Relaxed structures: Zr6FeTe2

Shear strain was applied to Zr6FeTe2 between [0001] and [11-20]. The strain is the decrease of the right angle between them, in hundredths of a radian. Indices refer to the conventional cell of the ordered crystal (P-62m). Only the atoms relaxed in the strained cells.

Zr6FeTe2 (P-62m), relaxed in r2SCAN (VASP):
{"group": "P-62m", "cell": {"a": 7.81, "c": 3.606}, "sites": [["Fe", "1a", 0, 0, 0], ["Te", "2d", "1/3", "2/3", 0.5], ["Zr", "3f", 0, 0.5961, 0], ["Zr", "3g", 0, 0.2382, 0.5]]}

Zr6FeTe2 (P-62m), +0.75% shear strain between [0001] and [11-20], relaxed in r2SCAN (VASP):
{"group": "Cm", "cell": {"a": 7.811, "b": 13.529, "c": 3.605, "beta": 90.43}, "sites": [["Fe", "2a", 0, 0, 0], ["Te", "4b", 0.5, 0.1667, 0.5], ["Zr", "2a", 0.2618, 0.5, 0.5001], ["Zr", "2a", 0.4039, 0, 0.9994], ["Zr", "4b", 0.1191, 0.1191, 0.4999], ["Zr", "4b", 0.2981, 0.2981, 0.0003]]}

Zr6FeTe2 (P-62m), +0.75% shear strain between [0001] and [11-20], relaxed in PBEsol (VASP):
{"group": "Cm", "cell": {"a": 7.739, "b": 13.404, "c": 3.555, "beta": 90.43}, "sites": [["Fe", "2a", 0, 0, 0], ["Te", "4b", 0.5, 0.1667, 0.5], ["Zr", "2a", 0.2606, 0.5, 0.5001], ["Zr", "2a", 0.4033, 0, 0.9993], ["Zr", "4b", 0.1197, 0.1197, 0.4999], ["Zr", "4b", 0.2984, 0.2984, 0.0004]]}

Zr6FeTe2 (P-62m), +1.5% shear strain between [0001] and [11-20], relaxed in r2SCAN (VASP):
{"group": "Cm", "cell": {"a": 7.811, "b": 13.529, "c": 3.605, "beta": 90.86}, "sites": [["Fe", "2a", 0, 0, 0], ["Te", "4b", 0.5, 0.1666, 0.5], ["Zr", "2a", 0.2618, 0.5, 0.5002], ["Zr", "2a", 0.4038, 0, 0.9989], ["Zr", "4b", 0.1191, 0.1191, 0.4999], ["Zr", "4b", 0.2981, 0.2981, 0.0006]]}

Zr6FeTe2 (P-62m), +1.5% shear strain between [0001] and [11-20], relaxed in PBEsol (VASP):
{"group": "Cm", "cell": {"a": 7.739, "b": 13.404, "c": 3.555, "beta": 90.86}, "sites": [["Fe", "2a", 0, 0, 0], ["Te", "4b", 0.5, 0.1666, 0.5], ["Zr", "2a", 0.2606, 0.5, 0.5003], ["Zr", "2a", 0.4033, 0, 0.9986], ["Zr", "4b", 0.1197, 0.1197, 0.4999], ["Zr", "4b", 0.2984, 0.2984, 0.0007]]}

Zr6FeTe2 (P-62m), +2.25% shear strain between [0001] and [11-20], relaxed in r2SCAN (VASP):
{"group": "Cm", "cell": {"a": 7.812, "b": 13.529, "c": 3.605, "beta": 91.29}, "sites": [["Fe", "2a", 0, 0, 0], ["Te", "4b", 0.4999, 0.1666, 0.5], ["Zr", "2a", 0.2618, 0.5, 0.5003], ["Zr", "2a", 0.4038, 0, 0.9983], ["Zr", "4b", 0.1191, 0.1191, 0.4999], ["Zr", "4b", 0.2981, 0.2981, 0.0008]]}

Zr6FeTe2 (P-62m), +2.25% shear strain between [0001] and [11-20], relaxed in PBEsol (VASP):
{"group": "Cm", "cell": {"a": 7.739, "b": 13.404, "c": 3.555, "beta": 91.29}, "sites": [["Fe", "2a", 0, 0, 0], ["Te", "4b", 0.4999, 0.1666, 0.5], ["Zr", "2a", 0.2606, 0.5, 0.5004], ["Zr", "2a", 0.4032, 0, 0.9978], ["Zr", "4b", 0.1197, 0.1197, 0.4998], ["Zr", "4b", 0.2984, 0.2984, 0.0011]]}
